Computed properties of In5AlN5As (P3m1)

In5AlN5As was modelled from In5AlP5As (P3m1; itself made from InP by substitution) by replacing P by N.

How was it computed?
Our DFT code relaxed the cell in r2SCAN, with our DFT code's soft PAW datasets, plane waves to 500 eV, Gaussian smearing of 0.1 eV. A copy was also relaxed with PBEsol (our DFT code) and the machine-learned potential PET-OMAD-S.

Computing times, on virtual CPUs of a shared AMD EPYC server
Method | k-points | One run
r2SCAN (our DFT code) | 11×11×2 | 84 s on 1 CPU
PBEsol (our DFT code) | 11×11×2 | 46 s on 1 CPU
HSE06 (VASP) | 10×10×2 | not given
PET-OMAD-S | n/a | under 1 s on 1 CPU
One run is the wall time to compute the 12-atom cell from scratch, at fixed geometry with those k-points, plus any analysis of its bands, orbitals and charges, which differs between methods. HSE06 (VASP) takes its exact exchange from every second k-point along each axis.

The hardness isn't simulated, but is estimated as 0.151 times the shear modulus, by Teter's empirical rule. In tests on known covalent crystals, that was typically within 20% of the measured hardness, and at times 50% off. It leaves out the hardening of real samples by alloying, dopants and other defects.

Where are the atoms?
The crystal is trigonal (P3m1). Its primitive cell in POSCAR format:
In5AlN5As
1.0
3.5368 0 0
-1.7684 3.063 0
0 0 18.1432
Al N As In
1 5 1 5
Direct
0 0 0.4983
0 0 0.1488
0.3333 0.6667 0.309
0.6667 0.3333 0.471
0 0 0.6014
0.3333 0.6667 0.7611
0.6667 0.3333 0.948
0 0 0.0319
0.3333 0.6667 0.1907
0.6667 0.3333 0.3499
0.3333 0.6667 0.6405
0.6667 0.3333 0.7995

What is known of its stability?
At 0 K, PBEsol finds no imaginary vibration at the zone centre.

What does the calculation predict?
Property | r2SCAN | PBEsol | PET-OMAD-S
Formation energy (eV/atom) | −0.174 | −0.080 | −0.107
Volume per atom (Å³) | 16.38 | 16.24 | 16.23
Bulk modulus (GPa) | n/a | 116 | 113
Vickers hardness estimate (GPa) | n/a | 5.1 | 4.1

It has no band gap in r2SCAN. It has none in HSE06 either.